Relaxed structures from a DFT study of interstitial C in HfZrO4 (Cmmm)

They can include metastable forms and reference structures, such as a clean host or a free molecule. Learned potentials proposed many of the starting structures, and made any amorphous part.

A periodic cell (CHf12O48Zr12, charge +2), relaxed in r2SCAN:
73
Lattice="6.855 -6.8707 0 -6.855 -6.8707 0 0 0 -9.7154" pbc="T T T"
O -1.298 -10.463 -9.657
O 1.354 -10.294 -9.701
O 2.014 -6.885 -9.703
O 4.626 -6.862 -9.692
O -2.114 -6.848 -9.701
Hf -0.032 -6.843 -9.676
Hf -3.414 -3.46 -9.713
Hf 3.474 -3.514 -9.699
O 1.38 -3.406 -9.705
O -5.062 -7.083 -9.59
Hf -0.336 -13.399 -9.526
Zr 0.045 -10.196 -8.051
O -3.396 -8.993 -8.126
O 3.419 -8.999 -8.094
O -0.01 -8.125 -8.068
O -0.004 -5.487 -8.096
O -3.452 -4.793 -8.102
O 3.416 -4.791 -8.055
Zr 0.011 -3.34 -8.092
O -0.142 -1.232 -8.132
Zr -3.337 -6.894 -8.027
Zr 3.287 -6.907 -8.037
O -0.014 -12.331 -7.923
Hf -3.41 -10.305 -6.465
O -1.334 -10.235 -6.466
O -4.789 -6.925 -6.516
O -2.073 -6.853 -6.485
O 4.752 -6.904 -6.492
Hf 0.01 -6.759 -6.455
Hf -3.404 -3.442 -6.462
O -1.32 -3.389 -6.463
O 1.345 -3.345 -6.463
O 1.371 -10.273 -6.449
O 2.064 -6.868 -6.393
Hf -0.016 -0.068 -6.447
O -0.038 -12.376 -4.895
Zr 0.007 -10.232 -4.858
O 0.003 -8.152 -4.882
Zr -3.488 -6.888 -4.883
O -3.376 -4.765 -4.864
O 3.457 -4.777 -4.858
O -3.419 -8.996 -4.832
O 3.45 -9 -4.833
Zr 3.518 -6.895 -4.837
O 0.002 -5.496 -4.817
Zr 0.013 -3.382 -4.827
O -0.01 -1.262 -4.766
O -2.044 -6.912 -3.358
Hf 0.016 -13.531 -3.304
Hf 0.036 -6.897 -3.273
O 2.082 -6.893 -3.27
O -4.776 -6.739 -3.329
O -1.31 -10.36 -3.242
O 1.352 -10.313 -3.22
O 4.808 -6.897 -3.152
Hf -3.418 -3.472 -3.229
Hf 3.464 -3.475 -3.231
O -1.315 -3.362 -3.171
O 1.368 -3.377 -3.198
Zr -3.228 -6.926 -1.742
O -0.023 -12.396 -1.569
Zr 0.007 -10.252 -1.605
O -3.168 -9.059 -1.596
O 3.397 -9.01 -1.611
O -0.057 -8.166 -1.603
Zr 3.322 -6.915 -1.629
O -0.009 -5.56 -1.631
O -3.41 -4.816 -1.596
O 3.374 -4.805 -1.618
Zr 0.036 -3.571 -1.601
O 0.446 -1.17 -1.354
C -5.183 -7.655 -1.045
O -1.319 -3.391 -0.024

A periodic cell (CHf12O48Zr12, charge +4), relaxed in r2SCAN:
73
Lattice="6.855 -6.8707 0 -6.855 -6.8707 0 0 0 -9.7154" pbc="T T T"
O 2.077 -6.853 -9.71
O 4.743 -6.87 -9.711
Hf 0.02 -6.839 -9.701
O 1.34 -3.468 -9.71
Hf 3.398 -3.486 -9.702
O -1.325 -3.448 -9.712
Hf -3.287 -3.296 -9.613
Hf -0.151 -0.162 -9.604
O -3.485 -8.932 -8.163
O 0.047 -8.262 -8.162
O -0.077 -12.472 -8.088
O 3.353 -8.956 -8.081
Zr 3.366 -6.803 -8.052
O 0 -5.593 -8.065
O -3.364 -4.723 -8.092
O 3.417 -4.729 -8.064
Zr 0.051 -3.521 -8.052
O 0.061 -1.368 -8.078
Zr -0.111 -10.381 -8.048
Zr -3.325 -6.814 -8.045
O -1.37 -10.303 -6.49
O 1.314 -10.346 -6.51
Hf 3.402 -10.327 -6.459
Hf -3.482 -10.216 -6.479
Hf 0.045 -6.975 -6.479
Hf -6.84 -6.869 -6.453
O -2.068 -6.887 -6.489
O 4.79 -6.901 -6.494
O -4.752 -6.847 -6.508
O -1.373 -3.422 -6.495
O 2.102 -6.886 -6.432
O 1.316 -3.433 -6.431
Zr 0.023 -10.331 -4.878
Zr -3.461 -6.86 -4.877
Zr 3.525 -6.826 -4.851
O 0.003 -5.575 -4.904
O 3.415 -4.744 -4.904
Zr -0.111 -3.491 -4.851
O 0.04 -12.45 -4.83
O -3.423 -8.972 -4.835
O 3.416 -8.972 -4.841
O -0.016 -8.22 -4.837
O -3.479 -4.74 -4.83
O 0.002 -1.346 -4.833
O -1.396 -10.374 -3.267
Hf 3.347 -10.213 -3.29
O 2.12 -6.879 -3.263
O -2.041 -6.823 -3.266
Hf 0.076 -6.821 -3.286
Hf 3.341 -3.499 -3.283
O 1.297 -3.444 -3.263
Hf 0.07 -0.101 -3.281
O 1.281 -10.23 -3.227
O -4.718 -6.956 -3.225
O 4.84 -6.824 -3.176
O -1.422 -3.494 -3.176
Zr -0.192 -10.144 -1.718
Zr -3.244 -7.05 -1.721
O -3.43 -9.028 -1.616
O 3.395 -9.025 -1.585
O -0.009 -8.165 -1.617
Zr 3.395 -6.862 -1.627
O 0.013 -5.549 -1.628
O 3.403 -4.774 -1.628
Zr 0.02 -3.461 -1.628
O 0.022 -1.297 -1.583
O 0.516 -12.302 -1.538
O -3.949 -4.891 -1.524
C -5.144 -5.164 -0.82
O 1.442 -10.843 -0.095
O -4.892 -6.354 -0.097
O -1.34 -10.348 -0.025
O -2.099 -6.841 -0.024

A periodic cell (CHf12O48Zr12), relaxed in r2SCAN:
73
Lattice="6.855 -6.8707 0 -6.855 -6.8707 0 0 0 -9.7154" pbc="T T T"
O -1.343 -10.289 -9.698
O 1.338 -10.242 -9.685
Hf 3.426 -10.238 -9.689
O -4.786 -6.966 -9.688
O -2.07 -6.963 -9.687
Hf 0.013 -6.867 -9.702
Hf 6.841 -6.867 -9.701
Hf 3.427 -3.507 -9.698
O -1.339 -3.374 -9.684
O 1.342 -3.416 -9.695
O -3.434 -4.83 -8.172
O 0.027 -12.397 -8.103
Zr -0.003 -10.286 -8.078
O -3.428 -9.008 -8.086
O 0.02 -8.176 -8.061
Zr -3.429 -6.945 -8.092
Zr 3.425 -6.889 -8.112
O -0.032 -5.524 -8.105
O 3.431 -4.757 -8.07
Zr -0.001 -3.414 -8.077
O -0.02 -1.306 -8.061
O 3.428 -9.009 -8.044
Hf -3.429 -3.662 -6.584
Hf -0.014 -13.703 -6.465
Hf -3.428 -10.281 -6.468
O 1.362 -10.332 -6.458
O -4.769 -6.867 -6.46
O -2.088 -6.864 -6.461
Hf 0.013 -6.829 -6.468
O 2.056 -6.718 -6.515
O 4.796 -6.734 -6.509
O -1.368 -3.452 -6.455
O -1.342 -10.27 -6.446
O 1.34 -3.4 -6.446
O 3.396 -8.746 -5.419
O 0.036 -12.377 -4.861
Zr 3.427 -6.704 -4.882
O -0.038 -5.506 -4.861
O -3.428 -4.773 -4.876
Zr 0.006 -10.273 -4.835
O -3.428 -8.97 -4.811
O 0.055 -8.155 -4.826
Zr -3.427 -6.933 -4.844
O 3.429 -4.659 -4.846
Zr -0.008 -3.403 -4.833
O -0.058 -1.285 -4.822
C 3.437 -8.762 -4.134
Hf -0.006 -13.658 -3.216
O 1.38 -10.369 -3.217
O -1.335 -10.286 -3.219
O -4.754 -6.784 -3.207
O -2.102 -6.782 -3.208
Hf 0.005 -6.79 -3.218
O 2.03 -6.618 -3.207
O 4.827 -6.605 -3.199
O -1.379 -3.504 -3.215
Hf 3.427 -3.483 -3.18
O 1.335 -3.414 -3.219
Hf -3.428 -3.837 -3.096
Zr 3.43 -6.984 -1.698
O 0.055 -12.383 -1.559
Zr 0.008 -10.275 -1.591
O 3.425 -9.052 -1.585
O -3.425 -9.021 -1.597
O 0.022 -8.166 -1.641
Zr -3.427 -6.967 -1.567
O -0.049 -5.514 -1.561
O 3.422 -4.776 -1.578
Zr -0.008 -3.405 -1.59
O -0.027 -1.295 -1.64
O -3.427 -4.866 -1.368
O 2.09 -6.883 -0.017
O 4.764 -6.88 -0.018

A periodic cell (CHf12O48Zr12, charge -2), relaxed in r2SCAN:
73
Lattice="6.855 -6.8707 0 -6.855 -6.8707 0 0 0 -9.7154" pbc="T T T"
O 1.289 -10.408 -9.668
O 2.061 -6.881 -9.676
O -4.763 -6.837 -9.695
O 1.306 -3.468 -9.67
O -0.042 -12.444 -8.098
Zr -0.094 -10.342 -8.097
O -3.457 -8.984 -8.097
O 3.42 -9.029 -8.098
O -0.04 -8.225 -8.099
Zr -3.384 -6.906 -8.099
Zr 3.413 -6.91 -8.099
O -0.059 -5.568 -8.098
O -3.432 -4.808 -8.095
O 3.457 -4.766 -8.098
Zr -0.08 -3.456 -8.098
O 0.002 -1.349 -8.098
O 1.288 -10.405 -6.525
O -2.081 -6.878 -6.458
Hf 0.014 -6.895 -6.475
O 2.063 -6.883 -6.521
O 4.786 -6.903 -6.48
O -4.763 -6.834 -6.5
Hf -3.482 -3.508 -6.473
O 1.306 -3.472 -6.524
Hf 3.388 -3.444 -6.467
Hf 0.01 -0.021 -6.479
O -1.38 -10.317 -6.444
O -1.384 -3.438 -6.447
O 3.158 -9.015 -5.012
O -0.005 -12.45 -4.868
Zr 0.023 -10.34 -4.854
O -3.451 -8.976 -4.852
O -0.009 -8.22 -4.866
O -0.008 -5.569 -4.866
O 3.314 -4.722 -4.9
Zr 0.014 -3.443 -4.867
O 0.159 -1.368 -4.926
Zr 3.469 -6.892 -4.827
Zr -3.463 -6.821 -4.839
O -3.424 -4.726 -4.798
O -1.345 -10.328 -3.239
O 1.349 -10.291 -3.241
Hf 3.467 -9.997 -3.239
C 4.752 -7.715 -3.245
O -4.79 -6.899 -3.24
O -2.094 -6.882 -3.24
Hf 0.001 -6.885 -3.241
O 2.035 -6.854 -3.244
Hf 6.768 -6.928 -3.24
O 4.708 -6.175 -3.233
O 1.331 -3.462 -3.241
Hf 3.425 -3.452 -3.239
O -1.345 -3.444 -3.239
Zr 3.467 -6.897 -1.653
O -3.425 -4.724 -1.682
O 0.002 -12.449 -1.614
Zr 0.03 -10.339 -1.625
O -3.449 -8.976 -1.629
O -0.006 -8.22 -1.616
Zr -3.462 -6.817 -1.642
O -0.008 -5.568 -1.616
O 3.306 -4.721 -1.579
Zr 0.021 -3.443 -1.614
O 0.153 -1.366 -1.556
O 3.153 -9.014 -1.463
O -1.379 -10.317 -0.038
O -2.081 -6.878 -0.024
Hf 0.014 -6.893 -0.006
O 4.787 -6.904 -0.007
Hf -3.479 -3.509 -0.002
O -1.382 -3.44 -0.034
Hf 3.392 -3.444 -0.015
Hf 0.011 -0.018 -0.003

A periodic cell (CHf12O48Zr12, charge -1, atomic moments summing to 0.7 μB), relaxed in r2SCAN:
73
Lattice="6.855 -6.8707 0 -6.855 -6.8707 0 0 0 -9.7154" pbc="T T T"
O 1.297 -10.388 -9.672
O 2.063 -6.873 -9.674
O -4.77 -6.847 -9.697
O 1.314 -3.466 -9.677
O -0.059 -12.438 -8.098
Zr -0.083 -10.334 -8.098
O -3.446 -8.996 -8.098
O 3.43 -9.021 -8.099
O -0.043 -8.216 -8.098
Zr -3.41 -6.912 -8.098
Zr 3.46 -6.913 -8.098
O -0.054 -5.564 -8.098
O -3.436 -4.811 -8.098
O 3.458 -4.778 -8.098
Zr -0.068 -3.448 -8.098
O -0.023 -1.338 -8.098
O 1.296 -10.39 -6.524
O -2.088 -6.874 -6.461
Hf -0.011 -6.887 -6.481
O 2.062 -6.874 -6.522
O -4.769 -6.847 -6.497
Hf -3.472 -3.511 -6.481
O 1.313 -3.465 -6.518
Hf 3.396 -3.453 -6.47
Hf -0.002 -0.008 -6.476
O -1.376 -10.321 -6.442
O 4.765 -6.893 -6.439
O -1.379 -3.444 -6.449
O 3.186 -9.006 -5.008
O 0.032 -12.443 -4.863
Zr 0.025 -10.333 -4.855
O -3.444 -8.977 -4.863
O -0.001 -8.211 -4.865
Zr 3.351 -6.887 -4.862
Zr -3.455 -6.828 -4.853
O -0.003 -5.568 -4.866
O 3.32 -4.738 -4.879
Zr 0.014 -3.447 -4.863
O 0.117 -1.356 -4.925
O -3.432 -4.728 -4.796
Hf -3.429 -10.296 -3.24
O -1.348 -10.33 -3.24
O 1.351 -10.28 -3.24
Hf 3.463 -10.048 -3.241
C 4.795 -7.709 -3.243
O -4.767 -6.921 -3.24
O -2.096 -6.884 -3.24
Hf -0.04 -6.884 -3.24
O 2.028 -6.843 -3.24
O 4.776 -6.282 -3.243
O -1.345 -3.464 -3.24
O 1.335 -3.439 -3.24
Hf 0.006 -0.047 -3.238
O -3.432 -4.728 -1.684
O 0.03 -12.443 -1.617
Zr 0.025 -10.333 -1.625
O -3.443 -8.977 -1.618
O -0.001 -8.211 -1.615
Zr 3.353 -6.886 -1.617
Zr -3.455 -6.827 -1.628
O -0.003 -5.568 -1.615
O 3.322 -4.74 -1.602
Zr 0.014 -3.446 -1.616
O 0.118 -1.356 -1.554
O 3.192 -9.005 -1.472
O -1.377 -10.321 -0.038
O -2.087 -6.874 -0.02
Hf -0.01 -6.886 0
O 4.765 -6.893 -0.042
Hf -3.472 -3.513 0
Hf 3.396 -3.452 -0.012
O -1.379 -3.446 -0.031
Hf 0 -0.008 -0.004

A periodic cell (CHf12O48Zr12, charge +1, atomic moments summing to 0.7 μB), relaxed in r2SCAN:
73
Lattice="6.855 -6.8707 0 -6.855 -6.8707 0 0 0 -9.7154" pbc="T T T"
O 1.346 -10.297 -9.713
O -2.115 -6.853 -9.698
O 2.017 -6.88 -9.7
O 4.653 -6.862 -9.697
Hf -0.048 -6.83 -9.683
O 1.374 -3.454 -9.694
O -1.304 -10.44 -9.648
O -5.028 -6.989 -9.586
Hf -0.28 -13.439 -9.54
Zr 0.047 -10.207 -8.057
O -3.41 -8.986 -8.126
O 3.415 -8.986 -8.097
O 0.002 -8.133 -8.076
Zr -3.413 -6.875 -8.066
O -0.003 -5.493 -8.084
O -3.447 -4.77 -8.095
O 3.428 -4.773 -8.081
Zr 0.013 -3.347 -8.09
O -0.118 -1.244 -8.101
Zr 3.307 -6.882 -8.047
O -0.022 -12.338 -7.928
Hf -3.4 -10.305 -6.479
O 1.381 -10.279 -6.454
O -1.327 -10.238 -6.468
O -4.791 -6.91 -6.486
O -2.08 -6.856 -6.526
O 4.752 -6.899 -6.483
Hf -0.002 -6.784 -6.456
Hf -3.395 -3.428 -6.463
O -1.316 -3.39 -6.457
O 1.352 -3.357 -6.46
O 2.062 -6.863 -6.409
Hf -0.007 -0.05 -6.425
O -0.033 -12.394 -4.857
Zr 0.026 -10.256 -4.859
O -0.011 -8.161 -4.867
Zr -3.425 -6.884 -4.882
O -3.366 -4.753 -4.866
O 3.456 -4.78 -4.876
O -3.403 -8.998 -4.846
O 3.443 -8.993 -4.832
Zr 3.507 -6.891 -4.83
O -0.011 -5.5 -4.825
Zr 0.023 -3.386 -4.824
O -0.023 -1.28 -4.767
O -4.776 -6.755 -3.389
Hf 0.037 -13.575 -3.255
O -1.297 -10.397 -3.272
O -2.057 -6.895 -3.305
Hf 0.009 -6.882 -3.26
O 2.072 -6.882 -3.261
Hf -3.377 -10.343 -3.244
O 1.354 -10.303 -3.213
O 4.801 -6.893 -3.158
Hf -3.421 -3.471 -3.223
O -1.316 -3.369 -3.174
O 1.378 -3.37 -3.194
O -3.037 -9.087 -1.657
Zr -3.353 -6.941 -1.7
O -0.032 -12.384 -1.571
Zr -0.03 -10.245 -1.608
O 3.406 -9 -1.612
O -0.031 -8.164 -1.601
Zr 3.328 -6.897 -1.622
O -0.001 -5.542 -1.624
O -3.424 -4.799 -1.6
O 3.374 -4.795 -1.619
Zr 0.03 -3.526 -1.594
O 0.343 -1.214 -1.331
C -5.191 -7.772 -1.031
Hf -3.394 -10.323 -0.011
Hf -3.424 -3.45 -0.001
O -1.329 -3.404 -0.01

A periodic cell (CHf12O48Zr12, charge +3, atomic moments summing to 0.7 μB), relaxed in r2SCAN:
73
Lattice="6.855 -6.8707 0 -6.855 -6.8707 0 0 0 -9.7154" pbc="T T T"
O -1.382 -10.3 -9.701
O 1.325 -10.283 -9.689
Hf 3.404 -10.215 -9.687
Hf 0.019 -6.895 -9.682
O 4.731 -6.87 -9.697
O 2.079 -6.814 -9.693
O 1.326 -3.552 -9.666
Hf 6.68 -6.705 -9.587
Hf 3.408 -3.59 -9.579
O 0.027 -12.381 -8.05
Zr -0.011 -10.229 -8.058
O -3.436 -8.998 -8.098
O 0.028 -8.157 -8.06
Zr -3.306 -6.887 -8.059
O -0.044 -5.531 -8.097
O -3.455 -4.782 -8.147
Zr -0.031 -3.414 -8.078
O -0.021 -1.282 -8.113
O 3.4 -8.981 -8.05
Zr 3.362 -6.91 -8.032
O 3.418 -4.784 -7.993
O -1.373 -10.259 -6.461
O -4.744 -6.867 -6.514
O -2.06 -6.879 -6.485
O 4.8 -6.875 -6.486
Hf 0.04 -6.784 -6.454
Hf -3.457 -3.497 -6.469
O -1.372 -3.426 -6.461
O 1.315 -3.39 -6.452
Hf 0.03 -0.048 -6.465
O 1.321 -10.308 -6.447
Hf -3.459 -10.239 -6.442
O 2.104 -6.838 -6.409
O -0.02 -12.385 -4.873
O 3.419 -8.966 -4.886
O 0.025 -8.167 -4.876
Zr -3.448 -6.855 -4.883
Zr -0.045 -10.239 -4.845
O -3.468 -8.97 -4.802
Zr 3.534 -6.89 -4.845
O -0.015 -5.522 -4.819
O -3.39 -4.736 -4.818
O 3.446 -4.749 -4.834
Zr -0.045 -3.411 -4.833
O 0.04 -1.277 -4.803
Hf 0.057 -13.581 -3.309
Hf 3.396 -10.204 -3.257
O -2.024 -6.901 -3.298
Hf 0.075 -6.912 -3.262
O 2.126 -6.831 -3.257
O -4.726 -6.72 -3.282
Hf 3.38 -3.517 -3.293
O 1.319 -10.305 -3.232
O -1.397 -10.238 -3.186
O 4.839 -6.899 -3.167
O 1.323 -3.483 -3.221
O -1.355 -3.324 -3.168
Zr -3.219 -6.615 -1.737
O 0.008 -12.444 -1.574
Zr -0.009 -10.28 -1.596
O 3.366 -8.924 -1.606
O 0.03 -8.191 -1.607
Zr 3.389 -6.842 -1.618
O -0.049 -5.592 -1.621
O -3.421 -4.66 -1.607
O 3.446 -4.703 -1.603
Zr -0.012 -3.601 -1.595
O 0.623 -1.35 -1.477
O -3.922 -8.851 -1.387
C -4.945 -8.009 -1.117
O -4.823 -7.175 -0.043
O -2.074 -6.889 -0.028
O -1.357 -3.338 -0.024

A periodic cell (CHf12O48Zr12, charge +4), relaxed in r2SCAN:
73
Lattice="6.855 -6.8707 0 -6.855 -6.8707 0 0 0 -9.7154" pbc="T T T"
O -1.451 -10.419 -9.709
O -2.003 -6.864 -9.689
O -1.347 -3.51 -9.703
Hf -3.332 -3.425 -9.703
O 4.899 -6.562 -9.538
O 1.312 -9.991 -9.24
O 0.314 -12.607 -8.081
Zr -1.344 -11.562 -8.051
C 0.982 -9.457 -8.095
O -3.429 -8.946 -8.084
O 3.576 -8.94 -8.085
O 0.289 -8.358 -8.093
Zr 3.32 -6.933 -8.084
Zr -3.369 -6.823 -8.084
O 0.08 -5.652 -8.079
O -3.419 -4.733 -8.083
O 3.433 -4.687 -8.074
Zr 0.001 -3.527 -8.082
O 0 -1.439 -8.084
O 1.314 -9.997 -6.959
O 4.911 -6.538 -6.642
O -2.002 -6.872 -6.475
O -1.352 -3.511 -6.463
Hf -3.34 -3.417 -6.466
O -1.455 -10.388 -6.433
Hf -3.572 -10.096 -6.384
O -4.677 -6.995 -6.434
O 2.138 -6.881 -6.425
Hf 0.044 -6.829 -6.374
O 1.28 -3.408 -6.434
Hf 0.153 -0.186 -6.441
O 0.134 -12.403 -4.929
O 3.467 -8.923 -4.887
O 0.044 -8.239 -4.861
O -3.552 -4.684 -4.875
O 3.373 -4.692 -4.867
Zr -0.092 -10.33 -4.827
O -3.398 -8.921 -4.769
Zr -3.343 -6.794 -4.819
Zr 3.531 -6.769 -4.84
O 0.055 -5.577 -4.822
Zr -0.066 -3.449 -4.797
O -0.047 -1.339 -4.781
O -1.33 -10.369 -3.21
O 1.274 -10.267 -3.217
Hf 3.349 -10.2 -3.225
Hf 0.099 -6.937 -3.222
O 2.192 -6.852 -3.228
Hf -6.76 -6.79 -3.228
O -4.705 -6.834 -3.225
O -1.992 -6.817 -3.225
O 4.858 -6.721 -3.225
O -1.416 -3.496 -3.222
O 1.307 -3.431 -3.226
Hf 3.358 -3.441 -3.221
O -3.396 -8.928 -1.664
O -0.04 -1.336 -1.668
Zr -0.081 -10.328 -1.581
O 3.465 -8.924 -1.563
O 0.039 -8.236 -1.582
Zr -3.347 -6.801 -1.629
Zr 3.543 -6.774 -1.605
O 0.057 -5.572 -1.633
O -3.547 -4.687 -1.576
O 3.369 -4.698 -1.583
Zr -0.056 -3.443 -1.649
O 0.136 -12.407 -1.525
Hf -3.563 -10.12 -0.054
Hf 0.044 -6.815 -0.077
O -4.679 -6.983 -0.014
O 2.138 -6.872 -0.025
O 1.285 -3.424 -0.009
Hf 0.146 -0.171 -0.01

A periodic cell (CHf12O48Zr12, charge +2), relaxed in r2SCAN:
73
Lattice="6.855 -6.8707 0 -6.855 -6.8707 0 0 0 -9.7154" pbc="T T T"
O -3.398 -8.981 -8.204
Zr -3.441 -6.869 -8.172
Zr 3.314 -6.888 -8.207
O -0.076 -5.509 -8.165
O -3.422 -4.783 -8.197
O -0.003 -12.369 -8.112
Zr 0.052 -10.242 -8.137
O 3.514 -8.984 -8.061
O -0.095 -8.154 -8.132
O 3.439 -4.76 -8.112
Zr 0.03 -3.385 -8.143
O -0.119 -1.272 -8.079
O 1.918 -6.957 -6.665
Hf -3.384 -10.183 -6.619
Hf -0.167 -6.758 -6.573
Hf 0.023 -13.692 -6.502
O -1.293 -10.174 -6.523
O 1.415 -10.217 -6.48
O -4.826 -6.891 -6.545
O -2.175 -6.935 -6.487
Hf -3.354 -3.597 -6.545
O -1.298 -3.523 -6.519
O 1.4 -3.424 -6.513
O 4.688 -6.451 -6.312
C 3.857 -6.096 -5.343
O 3.787 -4.828 -5.045
O 0.052 -12.383 -4.869
Zr -0.006 -10.334 -4.9
O 3.622 -9.186 -4.893
O -3.449 -9.062 -4.887
O 0.227 -8.098 -4.873
Zr -3.565 -6.948 -4.87
O -0.017 -5.529 -4.9
O -3.448 -4.869 -4.899
Zr 0.036 -3.395 -4.899
O -0.041 -1.294 -4.915
Zr 2.359 -7.709 -4.825
O -1.309 -10.271 -3.282
O 1.423 -10.184 -3.326
O -4.832 -6.918 -3.25
O -2.186 -6.891 -3.285
Hf 6.756 -6.86 -3.252
O -1.29 -3.505 -3.26
O 1.401 -3.474 -3.297
Hf -3.386 -10.29 -3.212
O 4.771 -6.888 -3.218
Hf -0.181 -6.723 -3.195
Hf -3.343 -3.621 -3.233
O 1.916 -6.847 -3.094
Zr 0.069 -10.253 -1.661
O -3.419 -9.025 -1.667
O 3.468 -9.028 -1.715
O -0.095 -8.155 -1.673
Zr 3.494 -6.904 -1.718
O 3.452 -4.781 -1.673
O 0.017 -12.375 -1.645
Zr -3.527 -6.905 -1.631
O -0.077 -5.499 -1.597
O -3.437 -4.804 -1.582
Zr 0.059 -3.378 -1.641
O -0.004 -1.296 -1.627
O -2.135 -6.897 -0.057
Hf 3.485 -3.515 -0.052
Hf -0.049 -13.682 -0.02
O -1.298 -10.308 -0.047
O 1.392 -10.2 -0.035
Hf 3.48 -10.234 -0.039
O -4.827 -6.917 -0.008
Hf -0.051 -6.883 -0.041
O 2.045 -6.896 -0.022
O 4.735 -6.861 -0.016
O -1.308 -3.378 -0.041
O 1.389 -3.429 -0.022

A periodic cell (CHf12O48Zr12, charge +2), relaxed in r2SCAN:
73
Lattice="6.855 -6.8707 0 -6.855 -6.8707 0 0 0 -9.7154" pbc="T T T"
O -1.3 -10.309 -9.706
Hf 3.484 -10.235 -9.71
O -4.805 -6.872 -9.692
Hf 6.825 -6.845 -9.701
O -1.297 -3.406 -9.701
O 4.748 -6.887 -9.639
O -3.35 -8.957 -8.218
Zr 3.256 -6.855 -8.183
O 3.399 -4.757 -8.168
O -0.059 -12.39 -8.065
Zr 0.074 -10.26 -8.112
O 0.069 -8.154 -8.13
Zr -3.376 -6.844 -8.14
O -0.001 -5.539 -8.087
O -3.372 -4.769 -8.142
Zr 0.075 -3.419 -8.098
O 3.483 -8.961 -8.028
O -0.061 -1.288 -8.049
Hf -3.298 -10.13 -6.602
O 1.43 -10.375 -6.503
O -1.211 -9.954 -6.468
O -4.766 -6.884 -6.512
O -2.102 -6.946 -6.455
Hf -0.051 -6.865 -6.495
Hf -6.739 -6.836 -6.474
O 2.041 -6.85 -6.509
Hf -3.34 -3.55 -6.503
O -1.28 -3.477 -6.48
O 1.448 -3.423 -6.481
O 4.584 -6.46 -6.153
C 4.243 -5.222 -5.826
O 0.004 -12.383 -4.859
Zr 0.128 -10.271 -4.866
O -3.428 -9.053 -4.862
O 3.458 -9.127 -4.859
O 0.002 -5.548 -4.859
O -3.397 -4.84 -4.858
Zr 0.08 -3.433 -4.873
O -0.03 -1.301 -4.903
O 0.392 -8.124 -4.807
Zr -3.48 -6.915 -4.83
Zr 2.901 -7.266 -4.703
O 3.511 -5.111 -4.738
O -1.302 -10.26 -3.309
O 4.667 -7.018 -3.335
Hf 6.738 -6.877 -3.26
O -1.295 -3.458 -3.262
O 1.412 -10.325 -3.207
Hf -3.375 -10.236 -3.172
O -4.836 -6.891 -3.238
O -2.138 -6.912 -3.247
Hf -0.096 -6.821 -3.191
Hf -3.351 -3.566 -3.195
O 1.412 -3.457 -3.247
O 1.992 -6.851 -3.005
O 3.496 -9.013 -1.651
O 3.531 -4.771 -1.662
O -0.105 -12.422 -1.635
Zr 0.022 -10.29 -1.628
O -3.405 -8.983 -1.639
O -0.068 -8.183 -1.618
Zr -3.517 -6.866 -1.613
Zr 3.568 -6.884 -1.628
O -0.041 -5.518 -1.609
O -3.383 -4.785 -1.563
Zr 0.024 -3.406 -1.622
O -0.048 -1.297 -1.616
O 2.072 -6.88 -0.05
O 1.397 -10.278 -0.026
O -2.102 -6.873 -0.035
Hf -0.037 -6.856 -0.018
Hf 3.478 -3.488 -0.035
O 1.387 -3.411 -0.024

A periodic cell (CHf12O48Zr12, charge +1, atomic moments summing to 0.7 μB), relaxed in r2SCAN:
73
Lattice="6.855 -6.8707 0 -6.855 -6.8707 0 0 0 -9.7154" pbc="T T T"
O -1.385 -10.345 -9.655
O 1.286 -10.09 -9.708
Hf -0.021 -6.86 -9.701
O -2.103 -6.818 -9.701
O 2.029 -6.845 -9.678
O 4.688 -6.836 -9.67
Hf 3.353 -3.441 -9.651
Hf -3.535 -3.583 -9.585
O 1.272 -3.409 -9.629
C -5.03 -5.639 -8.938
O 0.523 -12.408 -8.425
Zr -0.044 -10.169 -8.078
O -3.407 -8.932 -8.066
O -0.08 -1.305 -8.081
O 3.343 -8.968 -8.049
O -0.049 -8.152 -8.045
Zr 3.347 -6.875 -8.043
Zr -3.296 -6.767 -7.995
O -0.04 -5.548 -8.049
O 3.374 -4.745 -8.044
Zr -0.197 -3.478 -8.048
O -2.862 -4.633 -7.882
O -1.35 -10.355 -6.471
Hf -3.476 -10.251 -6.455
O 1.353 -10.333 -6.489
O -4.77 -6.867 -6.45
O 4.805 -6.823 -6.487
O 1.306 -3.418 -6.481
Hf 3.456 -10.225 -6.369
O -2.065 -6.868 -6.355
O 2.077 -6.866 -6.406
Hf 0.012 -6.84 -6.405
Hf 0.031 -0.143 -6.387
O -1.318 -3.205 -6.309
O -0.005 -12.436 -4.885
Zr 0.02 -10.32 -4.845
O -3.464 -8.961 -4.81
O 3.421 -8.93 -4.751
O 0.004 -8.21 -4.838
Zr -3.483 -6.834 -4.818
Zr 3.48 -6.82 -4.819
O -0.003 -5.542 -4.811
O -3.448 -4.726 -4.802
O 3.396 -4.731 -4.828
Zr 0.055 -3.454 -4.793
O 0.058 -1.299 -4.794
Hf -0.001 -13.653 -3.211
O -1.354 -10.317 -3.23
O 1.319 -10.338 -3.191
O -2.089 -6.87 -3.22
Hf -0.001 -6.908 -3.22
O 2.064 -6.865 -3.229
O -4.784 -6.825 -3.178
O 4.766 -6.832 -3.179
O -1.35 -3.453 -3.202
O 1.354 -3.428 -3.171
Hf 3.423 -3.438 -3.197
Hf 3.431 -10.278 -3.141
O -0.022 -1.347 -1.686
O -0.056 -12.442 -1.551
Zr -0.048 -10.321 -1.582
O -3.46 -8.966 -1.558
O -0.072 -8.185 -1.594
Zr -3.363 -6.892 -1.645
Zr 3.337 -6.899 -1.602
O -0.009 -5.568 -1.6
O -3.453 -4.781 -1.567
O 3.384 -4.752 -1.569
Zr -0.016 -3.485 -1.579
O 3.398 -8.99 -1.528
Hf 6.629 -7.086 -0.082
O -4.923 -6.81 -0.004
O -1.395 -3.349 -0.03
